Relaxed structures: GeP

In GeP, a fraction x of the P atoms was replaced by As. Every composition used one cell of 8 atoms with 4 of these sites, and the atoms and the lattice relaxed.

Ge4AsP3 (I4mm), relaxed in PBEsol (our DFT code):
{"group": "I4mm", "cell": {"a": 5.048, "c": 11.338}, "sites": [["As", "2a", 0, 0, 0.2066], ["Ge", "2a", 0, 0, 0.5015], ["Ge", "2a", 0, 0, 0.988], ["Ge", "4b", 0, 0.5, 0.2512], ["P", "2a", 0, 0, 0.7127], ["P", "4b", 0, 0.5, 0.4609]]}

Ge4AsP3 (I4mm), relaxed in LDA (GPAW):
{"group": "I4mm", "cell": {"a": 5.017, "c": 11.28}, "sites": [["As", "2a", 0, 0, 0.2067], ["Ge", "2a", 0, 0, 0.5013], ["Ge", "2a", 0, 0, 0.9883], ["Ge", "4b", 0, 0.5, 0.251], ["P", "2a", 0, 0, 0.7127], ["P", "4b", 0, 0.5, 0.4609]]}

Ge2AsP (I41md), relaxed in PBEsol (our DFT code):
{"group": "I4_1md", "cell": {"a": 5.105, "c": 11.453}, "sites": [["As", "4a", 0, 0, 0.2078], ["Ge", "4a", 0, 0, 0.5043], ["Ge", "4a", 0, 0, 0.9914], ["P", "4a", 0, 0, 0.713]]}

Ge2AsP (I41md), relaxed in LDA (GPAW):
{"group": "I4_1md", "cell": {"a": 5.073, "c": 11.39}, "sites": [["As", "4a", 0, 0, 0.2079], ["Ge", "4a", 0, 0, 0.504], ["Ge", "4a", 0, 0, 0.9916], ["P", "4a", 0, 0, 0.713]]}

Ge2AsP (I41md), relaxed in HSE06 (our DFT code):
{"group": "I4_1md", "cell": {"a": 5.096, "c": 11.655}, "sites": [["As", "4a", 0, 0, 0.2065], ["Ge", "4a", 0, 0, 0.5055], ["Ge", "4a", 0, 0, 0.9938], ["P", "4a", 0, 0, 0.7107]]}

Ge2AsP (I41md), relaxed in HISS (our DFT code):
{"group": "I4_1md", "cell": {"a": 5.067, "c": 11.628}, "sites": [["As", "4a", 0, 0, 0.206], ["Ge", "4a", 0, 0, 0.5058], ["Ge", "4a", 0, 0, 0.9947], ["P", "4a", 0, 0, 0.7099]]}

Ge4As3P (I4mm), relaxed in PBEsol (our DFT code):
{"group": "I4mm", "cell": {"a": 5.16, "c": 11.586}, "sites": [["As", "2a", 0, 0, 0.4585], ["As", "4b", 0, 0.5, 0.2101], ["Ge", "2a", 0, 0, 0.2446], ["Ge", "2a", 0, 0, 0.7569], ["Ge", "4b", 0, 0.5, 0.495], ["P", "2a", 0, 0, 0.9629]]}

Ge4As3P (I4mm), relaxed in LDA (GPAW):
{"group": "I4mm", "cell": {"a": 5.126, "c": 11.511}, "sites": [["As", "2a", 0, 0, 0.4587], ["As", "4b", 0, 0.5, 0.2102], ["Ge", "2a", 0, 0, 0.2445], ["Ge", "2a", 0, 0, 0.7565], ["Ge", "4b", 0, 0.5, 0.495], ["P", "2a", 0, 0, 0.963]]}

GeAs (I4mm), relaxed in PBEsol (our DFT code):
{"group": "I4mm", "cell": {"a": 3.686, "c": 5.855}, "sites": [["As", "2a", 0, 0, 0.579], ["Ge", "2a", 0, 0, 0.0045]]}

GeAs (I4mm), relaxed in LDA (GPAW):
{"group": "I4mm", "cell": {"a": 3.661, "c": 5.812}, "sites": [["As", "2a", 0, 0, 0.5787], ["Ge", "2a", 0, 0, 0.0048]]}
